Computed properties of MoRh2Al (Fm-3m)

MoRh2Al was derived from MoRu2Al (Fm-3m; itself made from NbRu2Al by substitution) by replacing Ru by Rh.

How was it computed?
We optimised the atoms and lattice with plane-wave PBEsol in our DFT code, keeping the symmetry. For comparison we relaxed it with the machine-learned potential MACE-MPA-0 and optB88-vdW (VASP).

Computing times, on virtual CPUs of a shared Intel Xeon (Granite Rapids) server
Method | k-points | One run
PBEsol (our DFT code) | 11×11×11 | 15 s on 1 CPU
optB88-vdW (VASP) | 11×11×11 | not given
r2SCAN (our DFT code) | 11×11×11 | 15 s on 1 CPU
MACE-MPA-0 | n/a | under 1 s on 1 CPU
One run is the wall time to compute the 4-atom cell from scratch, at fixed geometry with those k-points, plus any analysis of its bands, orbitals and charges, which differs between methods.

A machine-learned potential finds that this structure, once disturbed, distorts and gains at least 129 meV per atom. The density of states is a broadened average over interpolated bands, and can be 20% or more from the value at the Fermi level itself. The Fermi velocity is from interpolated bands, which at times puts it 10 to 20% too low.

Where are the atoms?
The crystal is cubic (Fm-3m). Its primitive cell in extended XYZ format, in Å:
4
Lattice="0 3.0515 3.0515 3.0515 0 3.0515 3.0515 3.0515 0" pbc="T T T"
Al 0 0 0
Mo 3.051 3.051 3.051
Rh 1.526 1.526 1.526
Rh 4.577 4.577 4.577

What is known of its stability?
At 0 K, PBEsol finds it unstable, with imaginary vibration at the zone centre (down to 109i cm⁻¹).

What does the calculation predict?
Property | Method and value
Formation energy (eV/atom) | PBEsol gives −0.281, MACE-MPA-0 gives −0.300, optB88-vdW gives −0.289
Volume per atom (Å³) | PBEsol gives 14.21, MACE-MPA-0 gives 14.63, optB88-vdW gives 14.67
Density of states at E_F (states/eV per atom) | PBEsol gives 1.62, optB88-vdW gives 1.69
Highest phonon at Γ (cm⁻¹) | PBEsol gives 279, MACE-MPA-0 gives 239
Mean Fermi velocity (10⁵ m/s) | PBEsol gives 2.0, optB88-vdW gives 1.9

It has no band gap in PBEsol, and the states at the Fermi level are mainly Rh d and Mo d.